Relaxed structures from a DFT study of S on O's site in Ga2O3 (R-3c)

They can include metastable forms and reference structures, such as a clean host or a free molecule. Learned potentials proposed many of the starting structures, and made any amorphous part.

A periodic cell (Ga32O47S, charge +2), relaxed in r2SCAN:
80
Lattice="-4.9855 -8.6352 0 -9.971 0 0 -4.9855 -2.8784 -8.9624" pbc="T T T"
Ga -14.929 -8.589 -8.673
Ga -10 -8.602 -8.671
Ga -7.508 -4.313 -8.678
Ga -12.484 -4.29 -8.632
O -13.993 -10.064 -7.876
O -9 -10.026 -7.865
O -16.694 -8.628 -7.922
O -9.234 -7.025 -7.871
O -9.231 -4.426 -7.864
O -6.792 -2.727 -7.881
O -11.728 -8.746 -7.848
O -14.2 -7.022 -7.826
O -11.496 -5.723 -7.841
O -6.49 -5.7 -7.846
O -11.706 -2.703 -7.834
O -14.183 -4.358 -7.735
Ga -5.091 -2.788 -7.086
Ga -12.47 -7.175 -7.016
Ga -7.501 -7.08 -7.033
Ga -9.962 -2.875 -7.014
Ga -17.254 -9.8 -6.591
Ga -9.996 -5.744 -6.46
Ga -12.523 -10.055 -6.443
Ga -14.945 -5.737 -6.403
O -8.244 -8.422 -5.656
O -10.798 -10.224 -5.609
O -15.623 -10.144 -5.639
O -13.213 -8.495 -5.59
O -15.942 -7.179 -5.603
O -10.971 -7.178 -5.609
O -13.219 -5.9 -5.568
O -8.282 -5.899 -5.613
O -10.712 -4.2 -5.579
O -5.827 -4.198 -5.607
O -8.474 -2.884 -5.607
S -13.286 -2.617 -5.311
Ga -9.994 -8.63 -4.89
Ga -14.94 -8.602 -4.759
Ga -7.589 -4.37 -4.794
Ga -12.326 -4.527 -4.616
Ga -12.45 -7.295 -4.174
Ga -7.478 -7.222 -4.19
Ga -9.94 -2.866 -4.179
Ga -5.244 -3.16 -4.109
O -3.855 -1.735 -3.936
O -11.385 -8.732 -3.366
O -6.499 -8.669 -3.377
O -9.223 -7.442 -3.366
O -6.74 -5.64 -3.368
O -9.006 -4.357 -3.361
O -14.181 -7.356 -3.338
O -11.706 -5.742 -3.29
O -4.029 -4.388 -3.323
O -6.848 -3.029 -3.311
O -9.207 -1.307 -3.342
O -11.591 -3.089 -3.239
Ga -9.952 -5.785 -2.534
Ga -5.012 -5.809 -2.511
Ga -2.38 -1.494 -2.496
Ga -7.5 -1.435 -2.49
Ga -14.951 -8.639 -1.944
Ga -10.026 -8.543 -1.851
Ga -12.45 -4.335 -1.853
Ga -7.513 -4.326 -1.912
O -8.259 -8.805 -1.212
O -3.268 -2.735 -1.155
O -5.929 -1.438 -1.171
O -13.207 -8.77 -1.114
O -5.757 -7.084 -1.125
O -10.762 -7.03 -1.093
O -13.475 -5.751 -1.115
O -8.473 -5.785 -1.136
O -10.698 -4.446 -1.103
O -5.768 -4.441 -1.128
O -8.242 -2.733 -1.072
O -10.936 -1.416 -1.079
Ga -12.509 -7.18 -0.329
Ga -7.489 -7.21 -0.318
Ga -9.977 -2.87 -0.276
Ga -5.007 -2.876 -0.304

A periodic cell (Ga32O47S, charge +1, atomic moments summing to 0.8 μB), relaxed in r2SCAN:
80
Lattice="-4.9855 -8.6352 0 -9.971 0 0 -4.9855 -2.8784 -8.9624" pbc="T T T"
Ga -14.932 -8.613 -8.689
Ga -9.987 -8.612 -8.685
Ga -12.464 -4.302 -8.663
Ga -7.506 -4.313 -8.706
O -13.985 -10.06 -7.858
O -8.994 -10.04 -7.888
O -11.715 -8.754 -7.852
O -16.689 -8.657 -7.918
O -9.219 -7.044 -7.863
O -6.484 -5.704 -7.855
O -9.219 -4.445 -7.859
O -11.672 -2.716 -7.882
O -6.79 -2.734 -7.882
O -14.204 -7.038 -7.844
O -11.494 -5.737 -7.828
O -14.191 -4.394 -7.796
Ga -5.105 -2.81 -7.117
Ga -12.467 -7.194 -7.019
Ga -7.48 -7.098 -7.036
Ga -9.947 -2.888 -7.023
Ga -17.274 -9.824 -6.565
Ga -12.501 -10.056 -6.435
Ga -9.962 -5.784 -6.448
Ga -14.948 -5.734 -6.408
O -15.634 -10.164 -5.642
O -10.765 -10.214 -5.622
O -13.224 -8.512 -5.598
O -8.232 -8.448 -5.637
O -15.936 -7.186 -5.613
O -10.95 -7.209 -5.601
O -13.216 -5.95 -5.578
O -8.235 -5.887 -5.617
O -10.649 -4.235 -5.574
O -5.784 -4.184 -5.595
S -13.273 -2.88 -5.602
O -8.457 -2.878 -5.607
Ga -9.963 -8.66 -4.807
Ga -14.951 -8.614 -4.766
Ga -7.52 -4.337 -4.784
Ga -12.286 -4.571 -4.658
Ga -12.469 -7.297 -4.178
Ga -7.481 -7.2 -4.195
Ga -9.947 -2.87 -4.19
Ga -5.106 -2.95 -4.096
O -11.47 -8.689 -3.362
O -6.51 -8.656 -3.386
O -9.216 -7.354 -3.372
O -14.205 -7.345 -3.351
O -6.734 -5.634 -3.364
O -9.001 -4.335 -3.357
O -4.22 -1.366 -3.414
O -9.222 -1.311 -3.354
O -11.708 -5.733 -3.297
O -4.012 -4.354 -3.328
O -11.668 -3.042 -3.329
O -6.791 -3.021 -3.334
Ga -9.949 -5.783 -2.528
Ga -5.005 -5.781 -2.529
Ga -2.487 -1.459 -2.545
Ga -7.507 -1.443 -2.509
Ga -14.976 -8.641 -1.953
Ga -9.979 -8.641 -1.956
Ga -12.479 -4.321 -1.895
Ga -7.498 -4.318 -1.938
O -8.244 -8.773 -1.156
O -13.233 -8.774 -1.124
O -10.723 -7.076 -1.124
O -5.762 -7.075 -1.131
O -13.463 -5.761 -1.126
O -8.466 -5.757 -1.127
O -10.724 -4.446 -1.133
O -5.76 -4.441 -1.123
O -8.246 -2.745 -1.094
O -3.263 -2.746 -1.127
O -10.955 -1.435 -1.117
O -5.97 -1.444 -1.135
Ga -12.473 -7.198 -0.363
Ga -7.497 -7.196 -0.316
Ga -9.983 -2.881 -0.302
Ga -5.005 -2.872 -0.3

A periodic cell (Ga32O47S, charge +4), relaxed in r2SCAN:
80
Lattice="-4.9855 -8.6352 0 -9.971 0 0 -4.9855 -2.8784 -8.9624" pbc="T T T"
Ga -9.871 -8.71 -8.654
Ga -14.933 -8.576 -8.716
Ga -12.446 -4.332 -8.737
Ga -7.479 -4.245 -8.731
Ga -9.784 -11.166 -8.064
O -14.217 -4.352 -7.983
O -6.698 -2.673 -7.972
O -13.988 -10.051 -7.924
O -16.732 -8.749 -7.923
O -11.668 -8.72 -7.936
O -14.166 -7.002 -7.925
O -6.496 -5.692 -7.935
O -11.762 -2.695 -7.904
O -9.21 -7.097 -7.841
O -11.471 -5.708 -7.836
O -9.18 -4.431 -7.843
Ga -12.437 -7.184 -7.066
Ga -7.449 -7.128 -7.074
Ga -9.964 -2.86 -7.072
Ga -12.504 -10.063 -6.6
Ga -14.898 -5.717 -6.605
Ga -17.317 -9.979 -6.505
Ga -9.961 -5.72 -6.335
O -10.6 -10.214 -5.775
O -5.741 -4.028 -5.761
O -13.531 -2.892 -5.805
O -15.668 -10.177 -5.675
O -13.165 -8.496 -5.695
O -8.245 -8.543 -5.696
O -15.913 -7.12 -5.71
O -13.225 -5.817 -5.663
O -8.407 -2.843 -5.665
O -10.933 -7.188 -5.62
O -8.195 -5.849 -5.635
O -10.741 -4.13 -5.637
S -4.97 -2.842 -5.134
Ga -14.915 -8.569 -4.9
Ga -9.905 -8.548 -4.736
Ga -12.42 -4.358 -4.73
Ga -7.528 -4.267 -4.747
Ga -12.431 -7.193 -4.244
Ga -7.422 -7.119 -4.245
Ga -9.98 -2.827 -4.237
O -6.464 -8.576 -3.485
O -14.166 -7.307 -3.456
O -11.441 -8.625 -3.409
O -9.155 -7.277 -3.415
O -11.688 -5.625 -3.387
O -6.692 -5.541 -3.434
O -8.998 -4.26 -3.407
O -11.728 -2.976 -3.435
O -6.759 -2.939 -3.357
O -9.224 -1.258 -3.448
O -3.961 -4.353 -3.337
O -4.172 -1.237 -3.34
Ga -4.968 -2.853 -2.657
Ga -4.975 -5.795 -2.595
Ga -9.939 -5.721 -2.599
Ga -7.531 -1.371 -2.612
Ga -2.407 -1.358 -2.615
Ga -14.95 -8.598 -2.12
Ga -9.909 -8.577 -1.967
Ga -12.432 -4.336 -1.951
Ga -7.507 -4.267 -1.965
O -5.69 -4.265 -1.284
O -13.226 -8.713 -1.165
O -8.191 -8.741 -1.168
O -10.657 -7.029 -1.189
O -5.745 -7.034 -1.238
O -8.453 -5.701 -1.181
O -10.715 -4.426 -1.167
O -3.372 -2.771 -1.249
O -8.228 -2.677 -1.173
O -5.857 -1.487 -1.222
O -10.954 -1.387 -1.214
O -13.443 -5.778 -1.123
Ga -12.349 -7.17 -0.451
Ga -7.484 -7.136 -0.411
Ga -9.975 -2.834 -0.414
Ga -4.962 -2.89 -0.069

A periodic cell (Ga32O47S, charge +5, atomic moments summing to 0.8 μB), relaxed in r2SCAN:
80
Lattice="-4.9855 -8.6352 0 -9.971 0 0 -4.9855 -2.8784 -8.9624" pbc="T T T"
Ga -14.912 -8.604 -8.693
Ga -9.914 -8.55 -8.666
Ga -12.401 -4.35 -8.664
Ga -7.517 -4.282 -8.673
Ga -4.951 -2.846 -8.559
O -13.971 -10.072 -7.886
O -8.948 -10.023 -7.873
O -16.672 -8.668 -7.924
O -11.656 -8.747 -7.896
O -14.148 -7.034 -7.885
O -6.468 -5.689 -7.904
O -14.147 -4.416 -7.875
O -11.723 -2.731 -7.85
O -6.709 -2.725 -7.892
O -9.183 -7.029 -7.801
O -11.448 -5.742 -7.799
O -9.195 -4.423 -7.8
Ga -12.418 -7.205 -7.032
Ga -7.435 -7.096 -7.034
Ga -9.979 -2.863 -7.023
Ga -17.339 -9.891 -6.621
Ga -14.881 -5.769 -6.55
Ga -12.52 -10.076 -6.55
Ga -9.951 -5.745 -6.308
S -4.885 -2.851 -5.776
O -15.729 -10.185 -5.667
O -13.172 -8.498 -5.664
O -15.913 -7.13 -5.668
O -10.763 -10.262 -5.554
O -8.227 -8.536 -5.627
O -10.921 -7.226 -5.575
O -13.208 -5.82 -5.62
O -8.184 -5.847 -5.579
O -10.753 -4.163 -5.576
O -5.73 -4.121 -5.603
O -8.435 -2.858 -5.62
Ga -14.934 -8.602 -4.934
Ga -9.893 -8.594 -4.69
Ga -7.526 -4.265 -4.685
Ga -12.372 -4.444 -4.623
Ga -12.414 -7.245 -4.211
Ga -7.434 -7.139 -4.212
Ga -9.98 -2.852 -4.216
O -6.467 -8.606 -3.448
O -14.168 -7.31 -3.445
O -9.161 -7.313 -3.358
O -8.987 -4.275 -3.355
O -3.96 -4.313 -3.375
O -11.718 -2.973 -3.385
O -9.196 -1.285 -3.445
O -4.182 -1.294 -3.368
O -11.457 -8.654 -3.336
O -11.692 -5.669 -3.321
O -6.671 -5.601 -3.343
O -6.718 -2.991 -3.336
Ga -4.956 -2.865 -2.728
Ga -4.926 -5.789 -2.583
Ga -9.93 -5.744 -2.556
Ga -7.517 -1.428 -2.57
Ga -2.436 -1.362 -2.581
Ga -14.932 -8.616 -2.225
Ga -9.93 -8.578 -1.923
Ga -12.411 -4.321 -1.891
Ga -7.486 -4.304 -1.924
O -10.687 -4.429 -1.153
O -5.663 -4.316 -1.221
O -3.336 -2.746 -1.217
O -5.864 -1.502 -1.2
O -8.186 -8.773 -1.146
O -13.308 -8.72 -1.064
O -5.664 -7.171 -1.054
O -10.688 -7.043 -1.128
O -13.458 -5.735 -1.142
O -8.438 -5.736 -1.14
O -8.19 -2.697 -1.132
O -10.842 -1.328 -1.074
Ga -7.486 -7.165 -0.353
Ga -12.409 -7.144 -0.389
Ga -9.931 -2.894 -0.36
Ga -4.958 -2.851 -0.07

A periodic cell (Ga76O113S), relaxed in r2SCAN:
190
Lattice="7.4783 10.0743 4.4812 12.4638 -1.4392 -4.4812 -4.9855 11.5135 -4.4812" pbc="T T T"
O 8.211 8.492 -7.89
O 5.709 10.201 -7.868
O 8.46 11.561 -7.926
Ga 7.424 10.111 -7.124
Ga 10.128 11.729 -6.532
Ga 7.474 7.209 -6.42
Ga 4.962 11.52 -6.423
O 9.214 4.415 -5.596
O 11.492 5.749 -5.601
O 6.497 5.752 -5.603
O 9.215 6.99 -5.581
O 4.215 7.05 -5.602
O 6.675 8.74 -5.594
O 11.796 8.728 -5.574
O 1.735 8.762 -5.605
O 3.994 10.069 -5.603
S 9.092 10.075 -5.601
O 1.734 11.385 -5.602
O 6.674 11.403 -5.61
O 11.796 11.423 -5.631
O 4.217 13.088 -5.602
O 9.216 13.158 -5.623
O 6.498 14.386 -5.602
O 11.495 14.406 -5.604
O 9.214 15.731 -5.609
Ga 7.468 4.307 -4.781
Ga 12.48 4.321 -4.781
Ga 0 8.642 -4.782
Ga 4.964 8.617 -4.781
Ga 7.476 12.935 -4.784
Ga 2.491 12.951 -4.773
Ga 12.496 12.98 -4.765
Ga 9.975 17.277 -4.772
Ga 10.13 8.421 -4.674
Ga 12.451 1.466 -4.215
Ga 9.954 5.673 -4.182
Ga 4.99 5.753 -4.191
Ga -2.485 10.094 -4.185
Ga 2.498 10.076 -4.193
Ga 12.49 10.082 -4.181
Ga 4.989 14.389 -4.186
Ga 9.972 14.394 -4.189
Ga 12.457 18.69 -4.203
Ga 7.422 10.035 -4.078
O 8.455 -0.003 -3.359
O 10.72 1.308 -3.377
O 8.234 2.998 -3.361
O 13.22 3.029 -3.376
O 5.966 4.312 -3.368
O 10.958 4.29 -3.358
O 3.252 5.625 -3.368
O 8.227 5.603 -3.35
O 13.228 5.631 -3.362
O 0.764 7.326 -3.363
O 3.473 8.631 -3.367
O 13.456 8.629 -3.351
O -1.51 8.65 -3.351
O 0.768 9.941 -3.367
O 3.249 11.645 -3.362
O 13.233 11.649 -3.358
O -1.676 11.683 -3.43
O 10.952 12.939 -3.374
O 0.991 12.964 -3.371
O 5.959 12.955 -3.356
O 3.255 14.266 -3.359
O 8.235 14.263 -3.369
O 13.229 14.263 -3.359
O -1.721 14.355 -3.407
O 5.745 15.957 -3.357
O 10.728 15.958 -3.366
O 15.718 15.963 -3.352
O 8.461 17.269 -3.356
O 13.438 17.264 -3.366
O 10.727 18.576 -3.363
O 10.739 7.236 -3.315
O 5.735 7.315 -3.348
O 8.459 8.587 -3.277
O 5.708 9.943 -3.335
O 10.787 9.908 -3.293
O 8.208 11.657 -3.315
Ga 4.985 2.878 -2.551
Ga 9.969 2.863 -2.53
Ga 14.947 2.966 -2.54
Ga -2.488 7.193 -2.535
Ga 2.506 7.191 -2.541
Ga 7.465 7.168 -2.51
Ga 12.49 7.185 -2.507
Ga 0.026 11.509 -2.541
Ga 4.975 11.53 -2.52
Ga 9.976 11.497 -2.54
Ga 14.962 11.515 -2.531
Ga 2.504 15.833 -2.528
Ga 7.482 15.825 -2.537
Ga 12.463 15.83 -2.535
Ga 9.968 20.144 -2.537
Ga 2.505 4.326 -1.958
Ga 0.032 8.612 -1.959
Ga 17.454 12.942 -1.953
Ga 4.987 0.004 -1.947
Ga 7.487 4.308 -1.95
Ga 12.454 4.315 -1.943
Ga 4.985 8.633 -1.936
Ga 9.959 8.628 -1.892
Ga 14.958 8.639 -1.948
Ga 12.462 12.945 -1.945
Ga 2.498 12.964 -1.947
Ga 7.481 12.953 -1.941
Ga 0.018 17.277 -1.945
Ga 4.993 17.272 -1.941
Ga 9.965 17.265 -1.949
O 1.517 2.896 -1.156
O 4.231 1.587 -1.14
O 6.502 2.877 -1.126
O -0.75 4.195 -1.13
O 4.244 4.202 -1.135
O 9.221 4.184 -1.119
O 1.748 5.89 -1.126
O 6.731 5.877 -1.115
O 11.717 5.875 -1.105
O 16.694 5.887 -1.124
O 4.011 7.196 -1.121
O 8.996 7.179 -1.085
O 13.981 7.201 -1.113
O 1.761 8.501 -1.125
O 6.714 8.502 -1.101
O 11.708 8.488 -1.101
O 16.689 8.504 -1.126
O 4.23 10.206 -1.116
O 9.212 10.208 -1.109
O 14.2 10.202 -1.118
O 1.535 11.518 -1.12
O 6.492 11.516 -1.111
O 11.485 11.512 -1.116
O 16.466 11.509 -1.125
O 4.23 12.828 -1.116
O 9.222 12.823 -1.121
O 14.198 12.816 -1.12
O 1.761 14.537 -1.117
O 6.725 14.522 -1.121
O 11.708 14.515 -1.128
O 4.017 15.837 -1.113
O 8.99 15.828 -1.124
O 1.748 17.145 -1.116
O 6.728 17.142 -1.116
O 4.241 18.84 -1.122
O 6.5 20.15 -1.126
Ga 2.482 1.449 -0.35
Ga 9.979 5.745 -0.281
Ga 4.993 5.763 -0.297
Ga 2.5 10.075 -0.293
Ga 7.472 10.074 -0.291
Ga 12.465 10.07 -0.295
Ga 17.445 10.074 -0.307
Ga 4.991 14.396 -0.296
Ga 9.972 14.39 -0.302
Ga 2.502 18.714 -0.299
Ga 5.015 2.896 0.268
Ga 2.496 7.212 0.286
Ga 7.486 7.193 0.308
Ga 12.465 7.193 0.31
Ga 4.985 11.516 0.297
Ga 9.974 11.517 0.291
Ga 14.955 11.507 0.296
Ga 2.509 15.839 0.303
Ga 7.481 15.835 0.291
O 5.755 4.456 1.118
O 3.488 5.788 1.114
O 8.465 5.753 1.131
O 5.75 7.067 1.125
O 10.733 7.062 1.13
O 3.256 8.77 1.119
O 8.236 8.767 1.122
O 13.221 8.765 1.123
O 5.966 10.077 1.119
O 10.952 10.074 1.119
O 3.252 11.388 1.123
O 8.236 11.385 1.115
O 13.22 11.381 1.117
O 5.745 13.088 1.116
O 10.73 13.086 1.111
O 3.479 14.392 1.121
O 8.461 14.399 1.109
O 5.747 15.705 1.121
Ga 4.99 8.638 1.941
Ga 9.972 8.633 1.947
Ga 7.486 12.957 1.93
Ga 7.473 10.077 2.526
O 9.213 9.943 3.346
O 6.712 11.647 3.338
O 6.495 8.636 3.351

A periodic cell (Ga76O113S, charge +2), relaxed in r2SCAN:
190
Lattice="7.4783 10.0743 4.4812 12.4638 -1.4392 -4.4812 -4.9855 11.5135 -4.4812" pbc="T T T"
O 8.397 11.566 -8.019
O 8.186 8.472 -7.928
O 5.686 10.206 -7.881
Ga 7.413 10.135 -7.209
Ga 7.501 7.206 -6.436
Ga 4.989 11.518 -6.436
S 9.534 9.992 -6.229
Ga 10.295 12.016 -6.216
O 9.221 4.436 -5.599
O 6.513 5.772 -5.602
O 11.498 5.754 -5.596
O 9.245 7.037 -5.592
O 4.241 7.069 -5.612
O 1.748 8.774 -5.601
O 6.79 8.815 -5.615
O 4.024 10.08 -5.611
O 6.8 11.349 -5.641
O 1.735 11.381 -5.594
O 11.909 11.437 -5.572
O 4.241 13.071 -5.591
O 9.16 13.249 -5.579
O 6.494 14.388 -5.601
O 11.486 14.365 -5.62
O 9.218 15.749 -5.617
O 11.874 8.708 -5.511
Ga 7.483 4.322 -4.774
Ga 12.488 4.332 -4.786
Ga 0.019 8.63 -4.779
Ga 4.99 8.63 -4.805
Ga 2.498 12.941 -4.774
Ga 7.449 12.948 -4.767
Ga 9.978 17.29 -4.776
Ga 12.574 13.027 -4.7
Ga 10.15 8.46 -4.647
Ga -2.538 9.929 -4.303
Ga 12.406 1.492 -4.241
Ga 9.971 5.691 -4.184
Ga 5.005 5.767 -4.19
Ga 2.511 10.072 -4.194
Ga 4.986 14.392 -4.186
Ga 9.972 14.431 -4.159
Ga 12.441 18.691 -4.218
Ga 7.375 10.047 -4.12
Ga 12.551 10.08 -4.1
O 8.301 11.58 -3.476
O 8.451 0.007 -3.358
O 10.711 1.305 -3.361
O 13.207 3.033 -3.384
O 5.97 4.327 -3.358
O 10.962 4.298 -3.355
O 3.269 5.63 -3.377
O 8.242 5.625 -3.361
O 13.239 5.632 -3.366
O 0.777 7.329 -3.367
O 5.77 7.349 -3.39
O -1.504 8.607 -3.368
O 3.49 8.634 -3.376
O 8.505 8.661 -3.422
O 0.768 9.945 -3.36
O 10.783 9.929 -3.358
O 5.695 9.955 -3.359
O 3.246 11.645 -3.357
O 5.984 12.935 -3.372
O 10.962 12.947 -3.393
O -1.758 14.291 -3.358
O 3.245 14.257 -3.368
O 5.75 15.956 -3.366
O 10.744 15.972 -3.366
O 15.73 15.971 -3.359
O 8.468 17.267 -3.358
O 13.438 17.28 -3.362
O 10.723 18.584 -3.365
O 8.231 3.011 -3.346
O 10.749 7.253 -3.298
O 13.489 8.623 -3.32
O 13.26 11.665 -3.315
O 0.957 12.927 -3.344
O 8.235 14.251 -3.349
O 13.262 14.278 -3.34
O -1.888 11.35 -3.065
Ga 14.918 3.03 -2.578
Ga 2.522 7.199 -2.553
Ga 7.501 7.2 -2.552
Ga 4.985 2.896 -2.536
Ga 9.966 2.872 -2.53
Ga -2.477 7.18 -2.53
Ga 12.507 7.178 -2.499
Ga 4.973 11.529 -2.516
Ga 9.997 11.506 -2.535
Ga 14.993 11.523 -2.505
Ga 2.503 15.837 -2.543
Ga 7.487 15.832 -2.535
Ga 12.478 15.843 -2.53
Ga 9.968 20.156 -2.543
Ga 0.139 11.463 -2.421
Ga 2.505 4.346 -1.983
Ga 0.047 8.593 -1.954
Ga 17.457 12.955 -1.957
Ga 0.009 17.263 -1.961
Ga 5 17.254 -1.968
Ga 4.976 0.006 -1.923
Ga 7.477 4.309 -1.945
Ga 12.446 4.323 -1.943
Ga 4.993 8.63 -1.949
Ga 9.998 8.641 -1.892
Ga 14.966 8.648 -1.932
Ga 2.527 12.976 -1.941
Ga 7.485 12.973 -1.942
Ga 12.482 12.953 -1.912
Ga 9.976 17.28 -1.949
O 1.495 2.94 -1.183
O 6.747 8.511 -1.158
O 6.528 11.516 -1.151
O 9.227 12.817 -1.151
O 4.198 18.81 -1.175
O 6.482 2.858 -1.116
O -0.755 4.21 -1.136
O 4.227 4.17 -1.121
O 9.215 4.181 -1.121
O 1.754 5.9 -1.136
O 6.733 5.886 -1.135
O 11.717 5.884 -1.107
O 16.697 5.875 -1.133
O 4.031 7.187 -1.14
O 8.996 7.2 -1.134
O 13.984 7.21 -1.103
O 1.784 8.509 -1.131
O 11.726 8.507 -1.105
O 16.692 8.498 -1.132
O 4.258 10.207 -1.118
O 9.224 10.208 -1.135
O 14.209 10.214 -1.095
O 1.589 11.527 -1.075
O 11.493 11.51 -1.119
O 16.472 11.53 -1.115
O 4.256 12.829 -1.123
O 14.208 12.828 -1.092
O 1.792 14.541 -1.112
O 6.73 14.532 -1.127
O 11.718 14.525 -1.131
O 4.024 15.835 -1.126
O 9.005 15.839 -1.132
O 1.733 17.128 -1.125
O 6.734 17.146 -1.129
O 6.486 20.148 -1.095
O 4.166 1.519 -1.024
Ga 2.37 1.501 -0.361
Ga 5.004 5.748 -0.314
Ga 9.973 5.75 -0.304
Ga 2.541 10.064 -0.276
Ga 7.484 10.076 -0.305
Ga 12.477 10.075 -0.273
Ga 17.428 10.077 -0.323
Ga 5.004 14.399 -0.296
Ga 9.978 14.398 -0.316
Ga 2.451 18.695 -0.322
Ga 4.994 2.862 0.286
Ga 2.504 7.222 0.265
Ga 7.482 7.191 0.281
Ga 12.474 7.193 0.313
Ga 4.998 11.518 0.3
Ga 9.981 11.52 0.289
Ga 14.949 11.52 0.319
Ga 2.547 15.844 0.302
Ga 7.49 15.84 0.283
O 5.743 4.434 1.114
O 3.497 5.79 1.092
O 8.465 5.751 1.101
O 5.755 7.06 1.108
O 10.731 7.065 1.113
O 3.266 8.765 1.114
O 8.237 8.768 1.098
O 13.209 8.768 1.142
O 5.978 10.069 1.093
O 10.953 10.082 1.126
O 3.272 11.392 1.138
O 8.249 11.385 1.108
O 5.754 13.091 1.1
O 10.74 13.082 1.11
O 3.495 14.396 1.126
O 8.472 14.4 1.084
O 5.759 15.702 1.115
O 13.204 11.39 1.154
Ga 4.997 8.632 1.926
Ga 9.97 8.637 1.899
Ga 7.485 12.965 1.906
Ga 7.469 10.081 2.513
O 6.488 8.639 3.336
O 6.687 11.655 3.303
O 9.22 9.929 3.363
